Relaxed structures: TiNi2Sn

In TiNi2Sn, every Sn atom was replaced by Al or Ga. Each began in the structure of TiNi2Sn, and the atoms and the lattice relaxed within its symmetry.

TiNi2Sn (Fm-3m), relaxed in revTPSS (VASP):
{"group": "Fm-3m", "cell": {"a": 6.041}, "sites": [["Ni", "8c", 0.25, 0.25, 0.25], ["Sn", "4a", 0, 0, 0], ["Ti", "4b", 0, 0, 0.5]]}

TiNi2Al (Fm-3m), relaxed in revTPSS (VASP):
{"group": "Fm-3m", "cell": {"a": 5.83}, "sites": [["Al", "4a", 0, 0, 0], ["Ni", "8c", 0.25, 0.25, 0.25], ["Ti", "4b", 0, 0, 0.5]]}

TiNi2Ga (Fm-3m), relaxed in revTPSS (VASP):
{"group": "Fm-3m", "cell": {"a": 5.808}, "sites": [["Ga", "4a", 0, 0, 0], ["Ni", "8c", 0.25, 0.25, 0.25], ["Ti", "4b", 0, 0, 0.5]]}

TiNi2Ga (Fm-3m), held on the lattice of TiNi2Sn, spin-polarized, relaxed in PBEsol (VASP):
{"group": "Fm-3m", "cell": {"a": 6.038}, "sites": [["Ga", "4a", 0, 0, 0], ["Ni", "8c", 0.25, 0.25, 0.25], ["Ti", "4b", 0, 0, 0.5]]}

TiNi2Ga (Fm-3m), held on the lattice of TiNi2Sn, spin-polarized, relaxed in LDA (GPAW):
{"group": "Fm-3m", "cell": {"a": 5.972}, "sites": [["Ga", "4a", 0, 0, 0], ["Ni", "8c", 0.25, 0.25, 0.25], ["Ti", "4b", 0, 0, 0.5]]}

TiNi2Ga (Fm-3m), held on the lattice of TiNi2Sn, spin-polarized, relaxed in revTPSS (VASP):
{"group": "Fm-3m", "cell": {"a": 6.041}, "sites": [["Ga", "4a", 0, 0, 0], ["Ni", "8c", 0.25, 0.25, 0.25], ["Ti", "4b", 0, 0, 0.5]]}
